Relaxed structures: Ga3AlSb4

In Ga3AlSb4, one Al atom in 4 was replaced by In or Pb. All runs used one cell of 32 atoms, in which the atoms and the lattice relaxed.

In substituting for Al in Ga3AlSb4 (C2221), 1 in 4, relaxed in r2SCAN:
32
Lattice="6.1689 6.1668 -6.1668 -6.1683 -6.1668 -6.1662 -6.1683 6.1668 -6.1662" pbc="T T T"
Sb -4.621 3.068 -15.395
Ga -3.096 4.644 -13.869
Sb -7.715 3.068 -12.354
Sb -1.534 9.248 -12.356
Sb -1.612 3.155 -12.256
Sb -4.626 6.179 -12.329
Ga -6.166 -1.515 -10.809
Ga -9.224 1.541 -10.775
Ga -3.112 1.545 -10.769
Al -6.169 4.602 -10.809
Ga -0.001 4.652 -10.773
Ga -3.055 7.712 -10.814
Al 0.001 10.769 -10.773
Sb -1.542 0.012 -9.254
Sb 1.533 3.077 -9.265
Sb -7.697 -0.002 -9.238
Sb -4.633 3.081 -9.226
Sb -1.541 6.177 -9.239
In -6.168 -4.623 -7.708
Ga -3.071 -1.523 -7.714
Ga -6.168 1.535 -7.708
Al 0 1.546 -7.708
Ga -3.054 4.604 -7.702
Ga 3.055 4.604 -7.714
Ga 0 7.702 -7.708
Sb -4.639 -0.002 -6.177
Sb -1.532 3.077 -6.151
Sb 1.541 6.177 -6.177
Sb -4.546 6.098 -6.098
Ga -3.112 1.541 -4.641
Sb -1.623 -0.069 -3.151
Sb 1.612 3.155 -3.16

In substituting for Al in Ga3AlSb4 (C2221), 1 in 4, relaxed in PBEsol:
32
Lattice="6.1463 6.1436 -6.1437 -6.1455 -6.1436 -6.1429 -6.1455 6.1436 -6.1429" pbc="T T T"
Sb -4.603 3.056 -15.336
Ga -3.084 4.626 -13.818
Sb -7.687 3.056 -12.308
Sb -4.605 6.156 -12.282
Sb -1.529 9.212 -12.311
Sb -1.604 3.142 -12.211
Ga -6.144 -1.509 -10.768
Al -6.145 4.585 -10.769
Ga -3.043 7.683 -10.772
Ga -9.19 1.537 -10.734
Ga -3.101 1.54 -10.73
Ga -0.001 4.634 -10.733
Al 0 10.728 -10.733
Sb -7.669 -0.002 -9.204
Sb -1.54 0.012 -9.219
Sb -4.615 3.068 -9.19
Sb 1.528 3.067 -9.232
Sb -1.534 6.153 -9.205
Ga -3.061 -1.517 -7.683
Ga -6.145 1.529 -7.679
Al 0 1.54 -7.679
Ga -3.042 4.586 -7.675
Ga 3.043 4.586 -7.684
Ga 0 7.673 -7.679
Sb -4.622 -0.002 -6.154
Sb 1.535 6.153 -6.153
Sb -1.527 3.067 -6.126
Sb -4.528 6.076 -6.076
Ga -3.101 1.537 -4.623
Sb -1.618 -0.068 -3.138
Sb 1.605 3.142 -3.147
In 0 1.536 -1.536

Pb substituting for Al in Ga3AlSb4 (C2221), 1 in 4, relaxed in r2SCAN:
32
Lattice="6.1972 6.196 -6.1975 -6.1976 -6.196 -6.1979 -6.1976 6.196 -6.1979" pbc="T T T"
Sb -4.646 3.079 -15.468
Ga -3.128 4.682 -13.949
Sb -7.749 3.079 -12.422
Sb -4.655 6.216 -12.392
Sb -1.535 9.292 -12.426
Sb -10.691 -0.139 -12.252
Sb -1.684 3.233 -12.254
Ga -6.205 -1.505 -10.88
Al -6.19 4.609 -10.881
Ga -3.053 7.741 -10.885
Ga -3.145 1.545 -10.808
Ga -9.249 1.562 -10.811
Ga 0.007 4.691 -10.812
Al -0.009 10.804 -10.811
Sb -7.728 0 -9.278
Sb -1.543 0.02 -9.301
Sb -4.663 3.096 -9.266
Sb 1.53 3.084 -9.31
Sb -1.548 6.213 -9.279
Ga -3.052 4.608 -7.751
Ga -3.07 -1.513 -7.743
Ga -6.198 1.542 -7.747
Al 0 1.551 -7.747
Ga 3.051 4.608 -7.744
Ga 0 7.739 -7.747
Sb -4.668 0 -6.216
Sb -1.531 3.084 -6.185
Sb 1.547 6.213 -6.215
Ga -3.146 1.562 -4.684
Sb -1.704 -0.139 -3.243
Sb 1.684 3.233 -3.24
Pb 0 1.539 -1.549

Pb substituting for Al in Ga3AlSb4 (C2221), 1 in 4, relaxed in PBEsol:
32
Lattice="6.1737 6.1722 -6.1741 -6.1735 -6.1722 -6.174 -6.1735 6.1722 -6.174" pbc="T T T"
Sb -4.628 3.068 -15.409
Ga -3.115 4.664 -13.9
Sb -7.719 3.068 -12.374
Sb -1.531 9.253 -12.378
Sb -4.633 6.191 -12.345
Sb -10.653 -0.135 -12.209
Sb -1.677 3.22 -12.207
Ga -6.185 -1.5 -10.838
Ga -3.133 1.534 -10.768
Ga -9.214 1.56 -10.77
Al -6.16 4.591 -10.838
Ga 0.012 4.672 -10.771
Ga -3.04 7.706 -10.841
Al -0.014 10.763 -10.771
Sb -1.541 0.019 -9.264
Sb 1.527 3.075 -9.275
Sb -7.699 0 -9.244
Sb -4.642 3.081 -9.231
Sb -1.54 6.187 -9.245
Ga -3.059 -1.509 -7.709
Ga -6.174 1.535 -7.717
Al 0 1.546 -7.718
Ga -3.04 4.591 -7.725
Ga 3.041 4.591 -7.71
Ga 0 7.71 -7.718
Sb -4.648 0 -6.191
Sb -1.527 3.075 -6.16
Sb 1.54 6.187 -6.19
Ga -3.133 1.56 -4.665
Sb -1.694 -0.135 -3.226
Sb 1.677 3.22 -3.228
Pb 0 1.537 -1.544
